Relaxed structures: Sn4GeSe10

One point defect at a time was put into Sn4GeSe10: Se vacancy (site 5 of 5); Li interstitial. The perfect cell has 45 atoms. Its lattice was held, and the atoms relaxed.

A neutral Se vacancy (site 5 of 5) in Sn4GeSe10 (P-3m1), 45-atom cell, relaxed in r2SCAN+D3(BJ):
44
Lattice="-5.672 3.2747 0 0 -6.5494 0 0 0 31.0129" pbc="T T T"
Se -3.819 -4.344 1.436
Se -0.038 -4.343 1.437
Se -1.929 -1.069 1.437
Se -1.789 -5.515 4.504
Se -3.679 -2.24 4.503
Se -5.57 1.034 4.503
Sn -5.563 -3.336 6.091
Sn -1.782 -3.336 6.091
Sn -3.673 -0.061 6.091
Se -3.668 -4.43 7.68
Se -5.557 -1.156 7.681
Se -1.776 -1.156 7.681
Se -1.682 -5.576 10.787
Se -3.552 -2.307 10.799
Se -5.449 0.957 10.799
Sn -5.45 -3.401 12.365
Sn -1.668 -3.407 12.391
Sn -3.554 -0.124 12.391
Se -3.558 -4.494 13.987
Se -5.455 -1.24 13.966
Se -1.651 -1.203 13.966
Se -0.032 -2.55 17.001
Se -3.48 -1.972 17.001
Sn -0.205 0.118 18.108
Sn -1.919 -3.008 18.85
Sn -4.027 -0.109 18.85
Se -4.017 2.319 19.922
Se -0.218 -4.387 20.311
Se -1.982 -0.893 20.311
Se -3.972 -2.08 23.324
Se -0.184 -2.07 23.324
Se -2.086 1.204 23.328
Sn -2.077 -3.167 24.915
Sn -3.968 0.107 24.915
Sn -0.182 0.105 24.915
Se -0.181 -4.262 26.501
Se -2.072 -0.987 26.501
Se -3.96 2.286 26.507
Se -3.841 -2.147 29.564
Se -0.06 -2.148 29.564
Se -1.95 1.126 29.564
Ge -1.94 -3.245 31.007
Ge -3.831 0.029 31.007
Ge -0.05 0.029 31.006

A neutral Li interstitial in Sn4GeSe10 (P-3m1), 45-atom cell, relaxed in r2SCAN+D3(BJ):
{"group": "P31m", "cell": {"a": 6.549, "c": 31.013}, "sites": [["Ge", "1a", 0, 0, 0.0014], ["Ge", "2b", "1/3", "2/3", 0.0014], ["Li", "1a", 0, 0, 0.7031], ["Se", "3c", 0, 0.3312, 0.7554], ["Se", "3c", 0, 0.3323, 0.9547], ["Se", "3c", 0, 0.3333, 0.1449], ["Se", "3c", 0, 0.3337, 0.3458], ["Se", "3c", 0, 0.3384, 0.547], ["Se", "3c", 0, 0.6616, 0.8587], ["Se", "3c", 0, 0.6661, 0.0478], ["Se", "3c", 0, 0.6666, 0.2473], ["Se", "3c", 0, 0.6672, 0.4482], ["Se", "3c", 0, 0.6687, 0.6504], ["Sn", "1a", 0, 0, 0.196], ["Sn", "1a", 0, 0, 0.3968], ["Sn", "1a", 0, 0, 0.5958], ["Sn", "1a", 0, 0, 0.8101], ["Sn", "2b", "1/3", "2/3", 0.196], ["Sn", "2b", "1/3", "2/3", 0.3969], ["Sn", "2b", "1/3", "2/3", 0.5986], ["Sn", "2b", "1/3", "2/3", 0.8073]]}

A neutral Li interstitial in Sn4GeSe10 (P-3m1), 45-atom cell, relaxed in rVV10:
{"group": "P31m", "cell": {"a": 6.762, "c": 29.818}, "sites": [["Ge", "1a", 0, 0, 0.0031], ["Ge", "2b", "1/3", "2/3", 0.0029], ["Li", "1a", 0, 0, 0.7043], ["Se", "3c", 0, 0.3297, 0.953], ["Se", "3c", 0, 0.3309, 0.7555], ["Se", "3c", 0, 0.3325, 0.1393], ["Se", "3c", 0, 0.3339, 0.3409], ["Se", "3c", 0, 0.3393, 0.5428], ["Se", "3c", 0, 0.6599, 0.8656], ["Se", "3c", 0, 0.6649, 0.0526], ["Se", "3c", 0, 0.6661, 0.2482], ["Se", "3c", 0, 0.6677, 0.4496], ["Se", "3c", 0, 0.6679, 0.6525], ["Sn", "1a", 0, 0, 0.194], ["Sn", "1a", 0, 0, 0.3949], ["Sn", "1a", 0, 0, 0.5939], ["Sn", "1a", 0, 0, 0.8146], ["Sn", "2b", "1/3", "2/3", 0.1937], ["Sn", "2b", "1/3", "2/3", 0.3952], ["Sn", "2b", "1/3", "2/3", 0.5978], ["Sn", "2b", "1/3", "2/3", 0.8103]]}
